Crystal record: Sc6Sb4SeS (C2)

This crystal was derived from Sc3As2Se (Immm) by rearranging the As and Se atoms into a pattern of space group C2/c, then replacing 50% of the Se by S in an ordered pattern, then replacing As by Sb.

Structure relaxed by r2SCAN in the program VASP. Relaxed separately: PBEsol (VASP) and the machine-learned potential PET-MAD-S 1.6.

Computing times, on virtual CPUs of a shared Intel Xeon server
Method | k-points | One run
r2SCAN (VASP) | 6×5×6 | 4.2 min on 6 CPUs
PBEsol (VASP) | 6×5×6 | 5 min on 2 CPUs
PET-MAD-S 1.6 | n/a | under 1 s on 1 CPU
One run is the wall time to compute the 12-atom cell from scratch, at fixed geometry with those k-points, plus any analysis of its bands, orbitals and charges, which differs between methods.

The formation energy's elemental references include the S8 molecule. The density of states is a broadened average over interpolated bands, and can be 20% or more from the value at the Fermi level itself.

Property | r2SCAN | PBEsol | PET-MAD-S 1.6
Formation energy (eV/atom) | −1.376 | −1.235 | −1.399
Volume per atom (Å³) | 23.40 | 22.43 | 23.36
Bulk modulus (GPa) | n/a | n/a | 70
Density of states within 0.4 eV of E_F (states/eV per atom) | 0.40 | 0.41 | n/a

It has no band gap in r2SCAN, and the states at the Fermi level are mainly Sc d.

At 0 K, PET-MAD-S 1.6 finds no imaginary vibration in a supercell of 24 atoms.

The crystal is monoclinic (C2). Its primitive cell in extended XYZ format, in Å:
12
Lattice="4.0769 5.7346 0.0032 4.0268 -5.6992 0.0031 -2.0337 -2.8673 -6.0638" pbc="T T T"
Sc 0.114 0.054 -0.086
Sc 3.938 -0.037 -0.083
Sc 2.102 -2.752 -1.987
Sc 5.98 -2.93 -1.984
Sc 0.066 0.004 -3.979
Sc 3.992 0.014 -3.976
Sb 4.043 -2.841 -4.123
Sb -0.009 -2.858 -3.991
Sb 6.079 0.027 -2.008
Sb 4.064 2.876 -0.017
S 2.028 0.009 -2.025
Se 2.006 -5.708 -6.028